Relaxed structures: ReMoS2Se2

Sheets with different numbers of (100) layers were taken from layered ReMoS2Se2, stacked as in the bulk. Indices refer to the conventional cell of the ordered crystal (C2/m). On the hexagonal axes of the simpler crystal in which Re and Mo aren't told apart, (100) is of the type {0001}. Each sheet stands free in vacuum, and its atoms and in-plane lattice relaxed.

A sheet of ReMoS2Se2 (C2/m), 1 layer, relaxed in PBE+D3(BJ) (GPAW):
6
Lattice="3.1482 0 0 0 5.5744 0 0 0 16.3959" pbc="T T F"
S 1.574 4.636 6.467
S 0 1.858 6.639
Re 1.574 0.781 8.092
Mo 0 3.835 8.095
Se 0 1.868 9.766
Se 1.574 4.63 9.919

A sheet of ReMoS2Se2 (C2/m), 2 layers, relaxed in PBE+D3(BJ) (GPAW):
12
Lattice="3.1665 0 0 0 5.5247 0 0 0 22.635" pbc="T T F"
S 1.583 4.589 6.482
S 0 1.828 6.607
Re 1.583 0.809 8.073
Mo 0 3.765 8.084
Se 0 1.834 9.786
Se 1.583 4.596 9.893
Se 0 3.663 12.742
Se 1.583 0.901 12.849
Re 0 1.925 14.562
Mo 1.583 4.494 14.551
S 1.583 0.906 16.028
S 0 3.67 16.153
